Relaxed structures: HfTiNbN3

One point defect at a time was put into HfTiNbN3: N vacancy (site 2 of 3); Nb-on-Ti antisite; Hf vacancy. The perfect cell has 30 atoms. Its lattice was held, and the atoms relaxed.

A neutral N vacancy (site 2 of 3) in HfTiNbN3 (Imm2), 30-atom cell, relaxed in PBEsol:
29
Lattice="-4.6309 -2.1817 -4.6628 -4.6309 -2.1817 4.6628 -6.1745 4.3633 0" pbc="T T T"
Hf -10.789 2.172 -4.651
N -7.713 0.007 -4.6
N -6.174 -2.182 -3.102
Ti -9.262 0 -3.092
Ti -6.169 0.01 -3.054
N -9.258 2.18 -3.138
Nb -7.754 -2.242 -1.584
Nb -4.595 -2.122 -1.584
N -10.802 0.018 -1.604
N -7.722 -0.018 -1.604
N -4.642 0.03 -1.588
Nb -7.729 2.182 -1.57
N -6.174 -2.182 0.048
Hf -12.342 0.007 0.002
Hf -9.262 0 -0.008
Hf -6.182 -0.007 0.002
Hf -3.104 0.01 0.011
N -9.28 -2.183 0.07
N -9.243 2.183 0.07
N -6.179 2.175 0.063
Ti -7.794 -2.193 1.535
N -10.814 0.011 1.538
N -7.71 -0.011 1.538
N -4.635 0.002 1.525
Ti -10.729 2.193 1.535
Ti -7.724 2.172 1.609
Nb -9.262 0 3.067
Nb -6.164 0 3.093
N -9.251 2.151 3.075

A neutral Nb-on-Ti antisite in HfTiNbN3 (Imm2), 30-atom cell, relaxed in PBEsol:
30
Lattice="-4.6309 -2.1817 -4.6628 -4.6309 -2.1817 4.6628 -6.1745 4.3633 0" pbc="T T T"
N -7.718 0 -4.614
N -6.175 -2.186 -3.15
N -9.262 2.186 -3.15
Ti -9.26 0.036 -3.04
Ti -6.176 -0.036 -3.04
Nb -7.731 -2.182 -1.606
Nb -4.631 -2.182 -1.601
N -10.802 -0.004 -1.588
N -7.718 0 -1.595
N -4.634 0.004 -1.588
Nb -7.705 2.182 -1.606
N -6.205 -2.181 0.045
Hf -12.339 -0.007 -0.006
Hf -9.255 -0.013 -0.022
Hf -6.182 0.013 -0.022
Hf -3.098 0.007 -0.006
N -9.231 2.181 0.045
N -9.258 -2.187 0.074
N -6.178 2.187 0.074
N -10.798 -0.051 1.504
N -7.718 0 1.521
N -4.638 0.051 1.504
Ti -7.73 -2.196 1.629
Nb -4.631 -2.182 1.633
Ti -7.707 2.196 1.629
N -6.225 -2.182 3.113
Nb -9.28 0.002 3.055
Nb -6.156 -0.002 3.055
N -9.211 2.182 3.113
Hf -4.631 -2.182 4.64

A neutral Hf vacancy in HfTiNbN3 (Imm2), 30-atom cell, relaxed in PBEsol:
29
Lattice="-4.6309 -2.1817 -4.6628 -4.6309 -2.1817 4.6628 -6.1745 4.3633 0" pbc="T T T"
N -7.718 0 -4.64
N -6.204 -2.18 -3.065
Ti -6.145 -0.055 -3.081
Ti -9.291 0.055 -3.081
N -9.233 2.18 -3.065
Nb -4.631 -2.182 -1.702
N -10.821 -0.015 -1.589
N -7.718 0 -1.595
N -4.615 0.015 -1.589
Nb -7.845 -2.233 -1.527
Nb -7.592 2.233 -1.527
N -6.175 -2.207 0.041
Hf -6.17 -0.058 -0.008
Hf -12.441 -0.001 0.002
Hf -2.995 0.001 0.002
Hf -9.267 0.058 -0.008
N -9.261 2.207 0.041
N -9.307 -2.188 0.073
N -6.129 2.188 0.073
Ti -7.852 -2.261 1.509
N -10.82 0.016 1.503
N -4.616 -0.016 1.503
Ti -7.584 2.261 1.509
N -7.718 0 1.576
Ti -4.631 -2.182 1.724
N -6.213 -2.179 3.025
N -9.223 2.179 3.025
Nb -6.069 -0.053 3.112
Nb -9.367 0.053 3.112
